Relaxed structures: Ta2O5

In Ta2O5, every Ta atom was replaced by V or Nb. Each began in the structure of Ta2O5, and the atoms and the lattice relaxed within its symmetry.

Ta2O5 (I4/mmm), unstable to distortion according to a learned potential, relaxed in PBE (VASP):
{"group": "I4/mmm", "cell": {"a": 5.292, "c": 9.628}, "sites": [["O", "2a", 0, 0, 0], ["O", "8f", 0.25, 0.25, 0.25], ["Ta", "4e", 0, 0, 0.1973]]}

V2O5 (I4/mmm), unstable to distortion according to a learned potential, relaxed in PBE (VASP):
{"group": "I4/mmm", "cell": {"a": 4.98, "c": 8.815}, "sites": [["O", "2a", 0, 0, 0], ["O", "8f", 0.25, 0.25, 0.25], ["V", "4e", 0, 0, 0.1997]]}

Nb2O5 (I4/mmm), unstable to distortion according to a learned potential, relaxed in PBE (VASP):
{"group": "I4/mmm", "cell": {"a": 5.267, "c": 9.646}, "sites": [["Nb", "4e", 0, 0, 0.1966], ["O", "2a", 0, 0, 0], ["O", "8f", 0.25, 0.25, 0.25]]}

Nb2O5 (I4/mmm), unstable to distortion according to a learned potential, relaxed in LDA (SIESTA):
{"group": "I4/mmm", "cell": {"a": 5.22, "c": 9.567}, "sites": [["Nb", "4e", 0, 0, 0.1966], ["O", "2a", 0, 0, 0], ["O", "8f", 0.25, 0.25, 0.25]]}

V2O5 (I4/mmm), held on the lattice of Ta2O5, spin-polarized, relaxed in PBE (VASP):
{"group": "I4/mmm", "cell": {"a": 5.292, "c": 9.628}, "sites": [["O", "2a", 0, 0, 0], ["O", "8f", 0.25, 0.25, 0.25], ["V", "4e", 0, 0, 0.1966]]}

V2O5 (I4/mmm), held on the lattice of Ta2O5, spin-polarized, relaxed in LDA (SIESTA):
{"group": "I4/mmm", "cell": {"a": 5.212, "c": 9.497}, "sites": [["O", "2a", 0, 0, 0], ["O", "8f", 0.25, 0.25, 0.25], ["V", "4e", 0, 0, 0.1967]]}
